Relaxed structures: Sr2PdAuIn4

Films of Sr2PdAuIn4 with (010) faces were cut to different thicknesses. Each has the bulk's composition, and bare surfaces. Indices refer to the conventional cell of the ordered crystal (Amm2). The in-plane lattice was held at the bulk's, and all atoms relaxed.

Sr2PdAuIn4 (Amm2), relaxed in PBEsol:
{"group": "Amm2", "cell": {"a": 7.775, "b": 4.554, "c": 11.029}, "sites": [["Au", "2b", 0.5, 0, 0.8443], ["In", "4c", 0.1923, 0, 0.7074], ["In", "4c", 0.299, 0, 0.4159], ["Pd", "2a", 0, 0, 0.2779], ["Sr", "2a", 0, 0, 0.9972], ["Sr", "2b", 0.5, 0, 0.129]]}

The (010) surface of Sr2PdAuIn4 (Amm2), 4.6 Å film, relaxed in r2SCAN:
16
Lattice="11.2437 0 0 0 7.8506 0 0 0 15.277" pbc="T T F"
Sr 5.469 0 6.479
In 2.194 1.522 6.544
In 10.399 2.35 6.492
Sr 7.188 3.925 6.491
In 10.399 5.501 6.492
In 2.194 6.329 6.544
Au 3.789 3.925 6.558
Pd 8.909 0 6.705
Pd 3.287 0 8.572
In 7.816 1.522 8.733
Au 9.411 3.925 8.719
In 7.816 6.329 8.733
Sr 11.091 0 8.798
In 4.777 2.35 8.785
Sr 1.567 3.925 8.786
In 4.777 5.501 8.785

The (010) surface of Sr2PdAuIn4 (Amm2), 4.6 Å film, relaxed in PBEsol:
16
Lattice="11.0277 0 0 0 7.7751 0 0 0 15.277" pbc="T T F"
Sr 5.405 0 6.501
In 2.153 1.512 6.523
In 10.193 2.325 6.492
Sr 7.027 3.888 6.517
In 10.193 5.45 6.492
In 2.153 6.263 6.523
Au 3.709 3.888 6.557
Pd 8.736 0 6.721
Pd 3.222 0 8.556
Au 9.223 3.888 8.72
Sr 10.919 0 8.776
In 7.667 1.512 8.754
In 4.679 2.325 8.785
Sr 1.513 3.888 8.76
In 4.679 5.45 8.785
In 7.667 6.263 8.754

The (010) surface of Sr2PdAuIn4 (Amm2), 6.8 Å film, relaxed in r2SCAN:
24
Lattice="11.2437 0 0 0 7.8506 0 0 0 17.5541" pbc="T T F"
In 10.311 2.309 6.365
In 10.311 5.542 6.365
Sr 5.542 0 6.462
In 2.258 1.541 6.548
Sr 7.196 3.925 6.484
In 2.258 6.309 6.548
Pd 8.823 0 6.71
Au 3.806 3.925 6.725
Pd 3.231 0 8.777
Sr 11.157 0 8.777
In 7.89 1.524 8.777
In 4.819 2.31 8.777
Sr 1.351 3.925 8.777
Au 9.452 3.925 8.777
In 4.819 5.54 8.777
In 7.89 6.327 8.777
Pd 8.823 0 10.844
Au 3.806 3.925 10.829
In 2.258 1.541 11.006
In 2.258 6.309 11.006
Sr 5.542 0 11.092
Sr 7.196 3.925 11.07
In 10.311 2.309 11.189
In 10.311 5.542 11.189

The (010) surface of Sr2PdAuIn4 (Amm2), 6.8 Å film, relaxed in PBEsol:
24
Lattice="11.0277 0 0 0 7.7751 0 0 0 17.5541" pbc="T T F"
In 10.13 2.29 6.393
In 10.13 5.486 6.393
Sr 5.441 0 6.47
In 2.205 1.524 6.539
Sr 7.041 3.888 6.49
In 2.205 6.251 6.539
Pd 8.65 0 6.717
Au 3.737 3.888 6.697
Pd 3.15 0 8.777
Sr 10.941 0 8.777
In 7.727 1.52 8.777
In 4.715 2.287 8.777
Sr 1.373 3.888 8.777
Au 9.285 3.888 8.777
In 4.715 5.488 8.777
In 7.727 6.255 8.777
Pd 8.65 0 10.837
Au 3.737 3.888 10.857
In 2.205 1.524 11.015
In 2.205 6.251 11.015
Sr 5.441 0 11.084
Sr 7.041 3.888 11.064
In 10.13 2.29 11.161
In 10.13 5.486 11.161

The (010) surface of Sr2PdAuIn4 (Amm2), 9.1 Å film, relaxed in r2SCAN:
32
Lattice="11.2437 0 0 0 7.8506 0 0 0 19.8311" pbc="T T F"
Sr 5.6 0 6.441
In 10.28 2.387 6.416
In 10.28 5.464 6.416
In 2.313 1.5 6.477
Sr 7.145 3.925 6.492
In 2.313 6.35 6.477
Au 3.793 3.925 6.606
Pd 8.854 0 6.702
Sr 11.202 0 8.716
In 4.724 2.303 8.712
Sr 1.404 3.925 8.743
In 4.724 5.548 8.712
In 7.916 1.536 8.754
In 7.916 6.315 8.754
Pd 3.139 0 8.888
Au 9.476 3.925 8.931
Pd 8.76 0 10.943
Au 3.854 3.925 10.9
Sr 5.58 0 11.115
In 2.294 1.536 11.077
In 10.346 2.303 11.119
Sr 7.026 3.925 11.088
In 10.346 5.548 11.119
In 2.294 6.315 11.077
Pd 3.232 0 13.129
Au 9.415 3.925 13.225
Sr 1.524 3.925 13.339
Sr 11.222 0 13.39
In 7.935 1.5 13.354
In 4.658 2.387 13.415
In 4.658 5.464 13.415
In 7.935 6.35 13.354

The (010) surface of Sr2PdAuIn4 (Amm2), 9.1 Å film, relaxed in PBEsol:
32
Lattice="11.0277 0 0 0 7.7751 0 0 0 19.8311" pbc="T T F"
In 10.101 2.353 6.431
In 10.101 5.422 6.431
Sr 5.497 0 6.46
In 2.254 1.493 6.49
Sr 6.999 3.888 6.507
In 2.254 6.282 6.49
Au 3.725 3.888 6.605
Pd 8.679 0 6.707
Sr 10.968 0 8.728
In 4.642 2.281 8.729
In 4.642 5.494 8.729
In 7.749 1.523 8.766
Sr 1.406 3.888 8.754
In 7.749 6.252 8.766
Pd 3.066 0 8.875
Au 9.307 3.888 8.906
Au 3.793 3.888 10.925
Pd 8.58 0 10.957
Sr 5.454 0 11.103
In 2.235 1.523 11.065
In 10.156 2.281 11.102
Sr 6.92 3.888 11.077
In 10.156 5.494 11.102
In 2.235 6.252 11.065
Pd 3.165 0 13.124
Au 9.239 3.888 13.226
In 7.768 1.493 13.341
Sr 1.485 3.888 13.324
In 7.768 6.282 13.341
Sr 11.01 0 13.371
In 4.587 2.353 13.4
In 4.587 5.422 13.4

The (010) surface of Sr2PdAuIn4 (Amm2), 11.4 Å film, relaxed in r2SCAN:
40
Lattice="11.2437 0 0 0 7.8506 0 0 0 22.1081" pbc="T T F"
In 10.315 2.364 6.386
In 10.315 5.486 6.386
Sr 5.574 0 6.523
In 2.283 1.52 6.514
Sr 7.152 3.925 6.517
In 2.283 6.33 6.514
Au 3.775 3.925 6.619
Pd 8.877 0 6.67
Sr 11.201 0 8.722
In 7.951 1.506 8.759
In 4.711 2.346 8.759
Sr 1.41 3.925 8.792
Au 9.481 3.925 8.838
In 4.711 5.505 8.759
In 7.951 6.345 8.759
Pd 3.16 0 8.853
Sr 5.59 0 11.054
Pd 8.698 0 11.054
In 2.331 1.522 11.054
In 10.252 2.304 11.054
Au 3.884 3.925 11.054
Sr 7.059 3.925 11.054
In 10.252 5.547 11.054
In 2.331 6.329 11.054
Pd 3.16 0 13.255
In 7.951 1.506 13.35
In 4.711 2.346 13.349
Sr 1.41 3.925 13.316
Au 9.481 3.925 13.27
In 4.711 5.505 13.349
In 7.951 6.345 13.35
Sr 11.201 0 13.386
Pd 8.877 0 15.439
Au 3.775 3.925 15.489
Sr 5.574 0 15.585
In 2.283 1.52 15.594
Sr 7.152 3.925 15.592
In 2.283 6.33 15.594
In 10.315 2.364 15.722
In 10.315 5.486 15.722

The (010) surface of Sr2PdAuIn4 (Amm2), 11.4 Å film, relaxed in PBEsol:
40
Lattice="11.0277 0 0 0 7.7751 0 0 0 22.1081" pbc="T T F"
In 10.124 2.333 6.419
In 10.124 5.442 6.419
Sr 5.477 0 6.521
In 2.233 1.511 6.536
Sr 7.006 3.888 6.515
In 2.233 6.264 6.536
Au 3.724 3.888 6.624
Pd 8.684 0 6.69
Sr 10.963 0 8.736
In 7.772 1.501 8.777
In 4.64 2.315 8.77
Sr 1.415 3.888 8.802
Au 9.311 3.888 8.834
In 4.64 5.46 8.77
In 7.772 6.274 8.777
Pd 3.088 0 8.852
Sr 5.454 0 11.054
Pd 8.524 0 11.054
In 2.254 1.51 11.054
In 10.09 2.283 11.054
Au 3.821 3.888 11.054
Sr 6.948 3.888 11.054
In 10.09 5.492 11.054
In 2.254 6.266 11.054
Pd 3.088 0 13.256
In 7.772 1.501 13.331
In 4.64 2.315 13.338
Sr 1.415 3.888 13.306
Au 9.311 3.888 13.274
In 4.64 5.46 13.338
In 7.772 6.274 13.331
Sr 10.963 0 13.372
Pd 8.684 0 15.419
Au 3.724 3.888 15.484
Sr 5.477 0 15.588
In 2.233 1.511 15.572
Sr 7.006 3.888 15.593
In 2.233 6.264 15.572
In 10.124 2.333 15.69
In 10.124 5.442 15.69
